Tetragonal Ba2Zn2AsSbF2 from first principles

The starting structure is a calculated one from the Open Quantum Materials Database.

We optimised the atoms and lattice with plane-wave PBEsol in VASP, keeping the symmetry. We then ran the hybrid HSE06 (VASP) on the result. For comparison we relaxed it with the machine-learned potential PET-MAD-S 1.6.

Computing times, on virtual CPUs of a shared AMD EPYC server
Method | k-points | One run
PBEsol (VASP) | 9×9×4 | not given
MGGAC (VASP) | 9×9×4 | not given
r2SCAN (GPAW) | 9×9×4 | 2.9 min on 8 CPUs
CAM-B3LYP (VASP) | 5×5×2 | not given
HSE06 (VASP) | 5×5×2 | not given
PET-MAD-S 1.6 | n/a | under 1 s on 1 CPU
One run is the wall time to compute the 8-atom cell from scratch, at fixed geometry with those k-points, plus any analysis of its bands, orbitals and charges, which differs between methods.

Spin-orbit coupling is left out of the properties listed below, though the crystal holds Sb.

The crystal is tetragonal (P4mm). Its primitive cell in JSON:
{"lattice_angstrom": [[4.2947, 0.0, 0.0], [0.0, 4.2947, 0.0], [0.0, 0.0, 9.537]], "species": ["F", "F", "Zn", "Zn", "As", "Sb", "Ba", "Ba"], "fractional": [[0.5, 0.0, 0.1606], [0.0, 0.5, 0.1606], [0.5, 0.0, 0.6792], [0.0, 0.5, 0.6792], [0.5, 0.5, 0.8333], [0.0, 0.0, 0.5065], [0.0, 0.0, 0.0016], [0.5, 0.5, 0.3157]]}

Ba has 4 F at 2.61 to 2.63 Å.

Property | Method and value
Band gap (eV) | PBEsol gives 0.00, HSE06 gives 0.52
Formation energy (eV/atom) | PBEsol gives −1.860, PET-MAD-S 1.6 gives −2.085
Volume per atom (Å³) | PBEsol gives 21.99, PET-MAD-S 1.6 gives 22.78
Bulk modulus (GPa) | PBEsol gives 51, PET-MAD-S 1.6 gives 48

It has no band gap in PBEsol. CAM-B3LYP typically makes a semiconductor's gap 2.5 eV too wide. The hybrid CAM-B3LYP in the program VASP disagrees on the band gap, giving 2.73 eV.

At 0 K, PBEsol finds no imaginary vibration at the zone centre.